Relaxed structures: UFe2B6

In UFe2B6, one B atom in 18 (3-fold site) was replaced by C, O or Se. All runs used one cell of 27 atoms, in which the atoms and the lattice relaxed.

C substituting for B (3-fold site) in UFe2B6 (Immm), 1 in 18, spin-polarized, relaxed in PBEsol:
{"group": "Imm2", "cell": {"a": 8.111, "b": 9.326, "c": 6.005}, "sites": [["B", "2b", 0, 0.5, 0.8631], ["B", "4c", 0.1902, 0.5, 0.2354], ["B", "4c", 0.1964, 0.5, 0.7633], ["B", "4d", 0, 0.1649, 0.1448], ["B", "4d", 0, 0.165, 0.8526], ["B", "8e", 0.1971, 0.1664, 0.2384], ["B", "8e", 0.1979, 0.1662, 0.7616], ["C", "2b", 0, 0.5, 0.149], ["Fe", "4c", 0.1541, 0, 0.9979], ["Fe", "8e", 0.1511, 0.3327, 0.9998], ["U", "2a", 0, 0, 0.4983], ["U", "4d", 0, 0.3324, 0.5013]]}

Se substituting for B (3-fold site) in UFe2B6 (Immm), 1 in 18, spin-polarized, relaxed in PBEsol:
{"group": "Imm2", "cell": {"a": 8.329, "b": 9.389, "c": 6.152}, "sites": [["B", "2b", 0, 0.5, 0.8273], ["B", "4c", 0.1969, 0.5, 0.7592], ["B", "4c", 0.2404, 0.5, 0.2209], ["B", "4d", 0, 0.1636, 0.1471], ["B", "4d", 0, 0.1675, 0.8612], ["B", "8e", 0.1918, 0.1697, 0.7598], ["B", "8e", 0.1951, 0.1663, 0.2394], ["Fe", "4c", 0.1498, 0, 0.0054], ["Fe", "8e", 0.1563, 0.3292, 0.9972], ["Se", "2b", 0, 0.5, 0.1706], ["U", "2a", 0, 0, 0.4991], ["U", "4d", 0, 0.3228, 0.5151]]}
